Relaxed structures: Co2AlSi

In Co2AlSi, one Si atom in 8 was replaced by Ga or As. All runs used one cell of 32 atoms, in which the atoms and the lattice relaxed.

Co2AlSi (Fm-3m), spin-polarized, relaxed in r2SCAN:
{"group": "Fm-3m", "cell": {"a": 5.569}, "sites": [["Al", "4a", 0, 0, 0], ["Co", "8c", 0.25, 0.25, 0.25], ["Si", "4b", 0, 0, 0.5]]}

Ga substituting for Si in Co2AlSi (Fm-3m), 1 in 8, spin-polarized, relaxed in r2SCAN:
{"group": "Fm-3m", "cell": {"a": 11.167}, "sites": [["Al", "8c", 0.25, 0.25, 0.25], ["Al", "24e", 0, 0, 0.2505], ["Co", "32f", 0.1247, 0.1247, 0.1247], ["Co", "32f", 0.1274, 0.1274, 0.3726], ["Ga", "4b", 0, 0, 0.5], ["Si", "4a", 0, 0, 0], ["Si", "24d", 0, 0.25, 0.25]]}

Ga substituting for Si in Co2AlSi (Fm-3m), 1 in 8, spin-polarized, relaxed in PBEsol:
{"group": "Fm-3m", "cell": {"a": 11.15}, "sites": [["Al", "8c", 0.25, 0.25, 0.25], ["Al", "24e", 0, 0, 0.2508], ["Co", "32f", 0.1246, 0.1246, 0.1246], ["Co", "32f", 0.1275, 0.1275, 0.3725], ["Ga", "4b", 0, 0, 0.5], ["Si", "4a", 0, 0, 0], ["Si", "24d", 0, 0.25, 0.25]]}

As substituting for Si in Co2AlSi (Fm-3m), 1 in 8, spin-polarized, relaxed in r2SCAN:
{"group": "Fm-3m", "cell": {"a": 11.177}, "sites": [["Al", "8c", 0.25, 0.25, 0.25], ["Al", "24e", 0, 0, 0.2469], ["As", "4b", 0, 0, 0.5], ["Co", "32f", 0.1252, 0.1252, 0.1252], ["Co", "32f", 0.1255, 0.1255, 0.3745], ["Si", "4a", 0, 0, 0], ["Si", "24d", 0, 0.25, 0.25]]}

As substituting for Si in Co2AlSi (Fm-3m), 1 in 8, spin-polarized, relaxed in PBEsol:
{"group": "Fm-3m", "cell": {"a": 11.16}, "sites": [["Al", "8c", 0.25, 0.25, 0.25], ["Al", "24e", 0, 0, 0.2471], ["As", "4b", 0, 0, 0.5], ["Co", "32f", 0.1252, 0.1252, 0.1252], ["Co", "32f", 0.1255, 0.1255, 0.3745], ["Si", "4a", 0, 0, 0], ["Si", "24d", 0, 0.25, 0.25]]}
